Relaxed structures: Te

In pure Te, one Te atom in 27 was replaced by As or Bi. All runs used one cell of 27 atoms, in which the atoms and the lattice relaxed.

Bi substituting for Te in Te (P3121), 1 in 27, relaxed in PBE+D3(BJ) (VASP) (doubtful: the k-mesh, or the interpolation on it, may be too coarse):
27
Lattice="6.5175 3.7804 -5.7006 6.5175 -3.7804 5.7006 0 -7.9318 -5.9432" pbc="T T T"
Bi 7.884 -4.11 -9.717
Te 5.908 -2.934 -7.798
Te 10.242 -5.154 -5.874
Te 5.905 -5.135 -5.872
Te 1.55 -5.242 -5.783
Te 8.04 -1.27 -5.776
Te 5.908 2.645 -5.692
Te 5.676 -7.891 -4.016
Te 9.917 -7.891 -4.016
Te 7.744 -3.988 -3.953
Te 3.36 -3.986 -3.915
Te 12.029 -4.004 -3.924
Te 5.511 -0.065 -3.866
Te 9.877 -0.083 -3.875
Te 3.818 -6.71 -2.108
Te 8.083 -6.717 -2.139
Te 10.16 -2.857 -2.045
Te 1.523 -2.799 -2.014
Te 5.927 -2.826 -2.029
Te 8.068 1.173 -2.007
Te 3.725 1.085 -1.916
Te 5.927 -5.023 -0.06
Te 10.16 -4.992 -0.044
Te 3.818 -1.14 0.019
Te 8.083 -1.133 0.05
Te 7.744 -3.861 1.865
Te 5.905 -2.715 3.783
